Relaxed structures: SrCu2O3

In SrCu2O3, one Sr atom in 6 was replaced by In or Lu. All runs used one cell of 36 atoms, in which the atoms and the lattice relaxed.

In substituting for Sr in SrCu2O3 (Cmmm), 1 in 6, relaxed in r2SCAN:
{"group": "C2/m", "cell": {"a": 11.813, "b": 11.427, "c": 7.905, "beta": 119.98}, "sites": [["Cu", "8j", 0.0809, 0.334, 0.2453], ["Cu", "8j", 0.0872, 0.1664, 0.7604], ["Cu", "8j", 0.243, 0.166, 0.2346], ["In", "2a", 0, 0, 0], ["O", "4i", 0.0806, 0, 0.7735], ["O", "4i", 0.0877, 0.5, 0.2622], ["O", "4i", 0.2212, 0, 0.209], ["O", "8j", 0.073, 0.1668, 0.2233], ["O", "8j", 0.0861, 0.3327, 0.753], ["O", "8j", 0.2477, 0.1687, 0.7431], ["Sr", "2d", 0, 0.5, 0.5], ["Sr", "4i", 0.1639, 0, 0.4913], ["Sr", "4i", 0.1669, 0.5, 0.0042]]}

In substituting for Sr in SrCu2O3 (Cmmm), 1 in 6, relaxed in PBEsol:
{"group": "C2/m", "cell": {"a": 11.774, "b": 11.38, "c": 7.87, "beta": 119.97}, "sites": [["Cu", "8j", 0.081, 0.3344, 0.2442], ["Cu", "8j", 0.0866, 0.1661, 0.76], ["Cu", "8j", 0.2443, 0.1661, 0.2363], ["In", "2a", 0, 0, 0], ["O", "4i", 0.0798, 0, 0.7766], ["O", "4i", 0.0877, 0.5, 0.262], ["O", "4i", 0.2231, 0, 0.2132], ["O", "8j", 0.0746, 0.1675, 0.2258], ["O", "8j", 0.0855, 0.3327, 0.7524], ["O", "8j", 0.2473, 0.168, 0.7435], ["Sr", "2d", 0, 0.5, 0.5], ["Sr", "4i", 0.1645, 0, 0.4905], ["Sr", "4i", 0.1672, 0.5, 0.0038]]}

In substituting for Sr in SrCu2O3 (Cmmm), 1 in 6, relaxed in r2SCAN+D3(BJ):
{"group": "C2/m", "cell": {"a": 11.771, "b": 11.412, "c": 7.826, "beta": 120.2}, "sites": [["Cu", "8j", 0.081, 0.3335, 0.2455], ["Cu", "8j", 0.0872, 0.1663, 0.76], ["Cu", "8j", 0.2435, 0.1659, 0.2354], ["In", "2a", 0, 0, 0], ["O", "4i", 0.0812, 0, 0.7722], ["O", "4i", 0.0872, 0.5, 0.261], ["O", "4i", 0.2231, 0, 0.2114], ["O", "8j", 0.0729, 0.1659, 0.2233], ["O", "8j", 0.0856, 0.3324, 0.7527], ["O", "8j", 0.2479, 0.169, 0.7427], ["Sr", "2d", 0, 0.5, 0.5], ["Sr", "4i", 0.164, 0, 0.4921], ["Sr", "4i", 0.1663, 0.5, 0.004]]}

In substituting for Sr in SrCu2O3 (Cmmm), 1 in 6, relaxed in HSE06 (doubtful: this method may have relaxed the cell to another structure than the given one):
{"group": "C2/m", "cell": {"a": 12.067, "b": 11.169, "c": 8.272, "beta": 121.64}, "sites": [["Cu", "8j", 0.0804, 0.3294, 0.2494], ["Cu", "8j", 0.0919, 0.1647, 0.7525], ["Cu", "8j", 0.2346, 0.1619, 0.2204], ["In", "2a", 0, 0, 0], ["O", "4i", 0.0898, 0.5, 0.2708], ["O", "4i", 0.0925, 0, 0.7216], ["O", "4i", 0.2094, 0, 0.1536], ["O", "8j", 0.0591, 0.1527, 0.2175], ["O", "8j", 0.0838, 0.3324, 0.7566], ["O", "8j", 0.2478, 0.3249, 0.2615], ["Sr", "2d", 0, 0.5, 0.5], ["Sr", "4i", 0.1613, 0, 0.4919], ["Sr", "4i", 0.164, 0.5, 0.0113]]}

Lu substituting for Sr in SrCu2O3 (Cmmm), 1 in 6, relaxed in r2SCAN:
{"group": "C2/m", "cell": {"a": 11.83, "b": 11.412, "c": 7.909, "beta": 119.86}, "sites": [["Cu", "8j", 0.0814, 0.3332, 0.2445], ["Cu", "8j", 0.0876, 0.166, 0.7632], ["Cu", "8j", 0.2449, 0.1658, 0.2354], ["Lu", "2a", 0, 0, 0], ["O", "4i", 0.0808, 0, 0.7754], ["O", "4i", 0.0871, 0.5, 0.26], ["O", "4i", 0.2281, 0, 0.2195], ["O", "8j", 0.0737, 0.1647, 0.2218], ["O", "8j", 0.0844, 0.3317, 0.7529], ["O", "8j", 0.2486, 0.1688, 0.7457], ["Sr", "2d", 0, 0.5, 0.5], ["Sr", "4i", 0.1656, 0, 0.4962], ["Sr", "4i", 0.1658, 0.5, 0.002]]}

Lu substituting for Sr in SrCu2O3 (Cmmm), 1 in 6, relaxed in PBEsol:
{"group": "C2/m", "cell": {"a": 11.79, "b": 11.359, "c": 7.872, "beta": 119.89}, "sites": [["Cu", "8j", 0.081, 0.3335, 0.243], ["Cu", "8j", 0.0881, 0.1659, 0.764], ["Cu", "8j", 0.2448, 0.1658, 0.2348], ["Lu", "2a", 0, 0, 0], ["O", "4i", 0.0796, 0, 0.7755], ["O", "4i", 0.0871, 0.5, 0.2601], ["O", "4i", 0.2273, 0, 0.2204], ["O", "8j", 0.074, 0.1649, 0.2224], ["O", "8j", 0.0844, 0.332, 0.753], ["O", "8j", 0.2488, 0.1685, 0.7463], ["Sr", "2d", 0, 0.5, 0.5], ["Sr", "4i", 0.1657, 0, 0.4959], ["Sr", "4i", 0.1661, 0.5, 0.002]]}

Lu substituting for Sr in SrCu2O3 (Cmmm), 1 in 6, relaxed in r2SCAN+D3(BJ):
{"group": "C2/m", "cell": {"a": 11.784, "b": 11.401, "c": 7.831, "beta": 120.04}, "sites": [["Cu", "8j", 0.0816, 0.3329, 0.2451], ["Cu", "8j", 0.0876, 0.1661, 0.7628], ["Cu", "8j", 0.2451, 0.1657, 0.2361], ["Lu", "2a", 0, 0, 0], ["O", "4i", 0.0811, 0, 0.774], ["O", "4i", 0.0868, 0.5, 0.2591], ["O", "4i", 0.2291, 0, 0.221], ["O", "8j", 0.0739, 0.1643, 0.2225], ["O", "8j", 0.0841, 0.3316, 0.7525], ["O", "8j", 0.2487, 0.169, 0.7454], ["Sr", "2d", 0, 0.5, 0.5], ["Sr", "4i", 0.1654, 0.5, 0.0018], ["Sr", "4i", 0.1654, 0, 0.497]]}

Lu substituting for Sr in SrCu2O3 (Cmmm), 1 in 6, relaxed in HSE06:
{"group": "C2/m", "cell": {"a": 11.916, "b": 11.373, "c": 7.961, "beta": 119.85}, "sites": [["Cu", "8j", 0.0817, 0.3332, 0.2459], ["Cu", "8j", 0.087, 0.1663, 0.7619], ["Cu", "8j", 0.2447, 0.166, 0.2356], ["Lu", "2a", 0, 0, 0], ["O", "4i", 0.0806, 0, 0.7745], ["O", "4i", 0.0878, 0.5, 0.2621], ["O", "4i", 0.227, 0, 0.2166], ["O", "8j", 0.0739, 0.1646, 0.2224], ["O", "8j", 0.0847, 0.3324, 0.7528], ["O", "8j", 0.2482, 0.1683, 0.7449], ["Sr", "2d", 0, 0.5, 0.5], ["Sr", "4i", 0.1661, 0, 0.4958], ["Sr", "4i", 0.1666, 0.5, 0.0026]]}
